Trigonal BiZnPTe from first principles

BiZnPTe was modelled from YZnPS (R-3m) by replacing S by Te, then replacing Y by Bi.

Method
Structure relaxed by r2SCAN+D3(BJ) in the program VASP. Also run on that structure: the hybrid HSE06+D3(BJ) (VASP) and SCAN+rVV10 (VASP). Relaxed separately: rev-vdW-DF2 (VASP).

Computing times, on virtual CPUs of a shared Intel Xeon server
Method | k-points | One run
r2SCAN+D3(BJ) (VASP) | 11×11×11 | 4.3 min on 16 CPUs
rev-vdW-DF2 (VASP) | 11×11×11 | 2.2 min on 8 CPUs
SCAN+rVV10 (VASP) | 11×11×11 | 9.6 min on 8 CPUs
HSEsol (VASP) | 4×4×4 | 12 min on 16 CPUs
HSE06+D3(BJ) (VASP) | 4×4×4 | 17 min on 16 CPUs
One run is the wall time to compute the 8-atom cell from scratch, at fixed geometry with those k-points, plus any analysis of its bands, orbitals and charges, which differs between methods. Semilocal runs correct the energies, forces and stresses of HSEsol (VASP) and HSE06+D3(BJ) (VASP) for a coarse k-mesh, and a single run's time leaves them out.

Spin-orbit coupling is left out of the properties listed below, though the crystal holds Bi and Te. The formation energy's elemental references include orthorhombic P. SCAN+rVV10 is the meta-GGA SCAN with nonlocal correlation for dispersion forces. SCAN+rVV10 typically makes a semiconductor's gap 0.8 eV too narrow. The HSE06+D3(BJ) k-mesh is coarse, which can put its gap about 0.05 eV off.

Structure
The crystal is trigonal (R-3m). Its primitive cell in POSCAR format:
BiZnPTe
1.0
-2.0632 3.5735 0
2.0632 3.5735 0
-2.0632 -1.1912 -13.9998
P Te Zn Bi
2 2 2 2
Direct
0.3711 0.2579 0.8868
0.6289 0.7421 0.1132
0.2056 0.5888 0.3831
0.7944 0.4112 0.6169
0.3116 0.3768 0.0653
0.6884 0.6232 0.9347
0.0844 0.8312 0.7468
0.9156 0.1688 0.2532

Zn has 4 P at 2.48 to 2.50 Å; Bi has 3 P at 3.08 and 3 Te at 3.00 Å.

Properties
Band gap (eV): r2SCAN+D3(BJ) gives 0.68, HSE06+D3(BJ) gives 0.91, rev-vdW-DF2 gives 0.34, SCAN+rVV10 gives 0.46
Formation energy (eV/atom): r2SCAN+D3(BJ) gives −0.158, rev-vdW-DF2 gives −0.119
Volume per atom (Å³): r2SCAN+D3(BJ) gives 25.80, rev-vdW-DF2 gives 26.12
Harmonic-mean electron mass (m_e): rev-vdW-DF2 gives 0.191
Harmonic-mean hole mass (m_e): r2SCAN+D3(BJ) gives 0.31, rev-vdW-DF2 gives 0.21

In r2SCAN+D3(BJ) the valence edge is mainly Te p and P p.